Relaxed structures: GeBiSbSe4

In GeBiSbSe4, one Bi atom in 4 was replaced by Ti, Sn or Pb. All runs used one cell of 28 atoms, in which the atoms and the lattice relaxed.

Ti substituting for Bi in GeBiSbSe4 (R3m), 1 in 4, spin-polarized, relaxed in rev-vdW-DF2 (VASP):
{"group": "R3m", "cell": {"a": 8.056, "c": 38.842}, "sites": [["Bi", "9b", 0.168, 0.3359, 0.3298], ["Ge", "3a", 0, 0, 0.5689], ["Ge", "9b", 0.0028, 0.5014, 0.5676], ["Sb", "3a", 0, 0, 0.4302], ["Sb", "9b", 0.1685, 0.337, 0.7618], ["Se", "3a", 0, 0, 0.1364], ["Se", "3a", 0, 0, 0.2872], ["Se", "3a", 0, 0, 0.714], ["Se", "3a", 0, 0, 0.8668], ["Se", "9b", 0.0061, 0.503, 0.1353], ["Se", "9b", 0.0279, 0.514, 0.7096], ["Se", "9b", 0.1681, 0.3363, 0.2017], ["Se", "9b", 0.1856, 0.3712, 0.6257], ["Ti", "3a", 0, 0, 0.0017]]}

Sn substituting for Bi in GeBiSbSe4 (R3m), 1 in 4, relaxed in rev-vdW-DF2 (VASP):
{"group": "R3m", "cell": {"a": 8.079, "c": 38.948}, "sites": [["Bi", "9b", 0.001, 0.5005, 0.0026], ["Ge", "3a", 0, 0, 0.4314], ["Ge", "9b", 0.1667, 0.3335, 0.7665], ["Sb", "3a", 0, 0, 0.5735], ["Sb", "9b", 0.1672, 0.3343, 0.9024], ["Se", "3a", 0, 0, 0.133], ["Se", "3a", 0, 0, 0.286], ["Se", "3a", 0, 0, 0.7127], ["Se", "3a", 0, 0, 0.8624], ["Se", "9b", 0.0001, 0.5, 0.2861], ["Se", "9b", 0.0001, 0.5001, 0.1324], ["Se", "9b", 0.0022, 0.5011, 0.7125], ["Se", "9b", 0.1671, 0.3342, 0.1969], ["Sn", "3a", 0, 0, 0.0027]]}

Pb substituting for Bi in GeBiSbSe4 (R3m), 1 in 4, relaxed in rev-vdW-DF2 (VASP):
{"group": "R3m", "cell": {"a": 8.097, "c": 38.987}, "sites": [["Bi", "9b", 0.002, 0.501, 0.0031], ["Ge", "3a", 0, 0, 0.4318], ["Ge", "9b", 0.001, 0.5005, 0.4332], ["Pb", "3a", 0, 0, 0.0016], ["Sb", "3a", 0, 0, 0.5714], ["Sb", "9b", 0.167, 0.334, 0.9027], ["Se", "3a", 0, 0, 0.1326], ["Se", "3a", 0, 0, 0.2864], ["Se", "3a", 0, 0, 0.7128], ["Se", "3a", 0, 0, 0.863], ["Se", "9b", 0.0016, 0.5008, 0.8633], ["Se", "9b", 0.0054, 0.5027, 0.2852], ["Se", "9b", 0.1678, 0.3355, 0.4659], ["Se", "9b", 0.1691, 0.3382, 0.0466]]}

Pb substituting for Bi in GeBiSbSe4 (R3m), 1 in 4, relaxed in r2SCAN+rVV10 (VASP):
{"group": "R3m", "cell": {"a": 8.027, "c": 39.688}, "sites": [["Bi", "9b", 0.1678, 0.3355, 0.3304], ["Ge", "3a", 0, 0, 0.569], ["Ge", "9b", 0.1674, 0.3348, 0.9011], ["Pb", "3a", 0, 0, 0.9988], ["Sb", "3a", 0, 0, 0.4264], ["Sb", "9b", 0.0016, 0.5008, 0.4292], ["Se", "3a", 0, 0, 0.1344], ["Se", "3a", 0, 0, 0.2885], ["Se", "3a", 0, 0, 0.7131], ["Se", "3a", 0, 0, 0.8695], ["Se", "9b", 0.0021, 0.5011, 0.8694], ["Se", "9b", 0.0049, 0.5024, 0.2882], ["Se", "9b", 0.1679, 0.3359, 0.4674], ["Se", "9b", 0.1696, 0.3392, 0.0477]]}
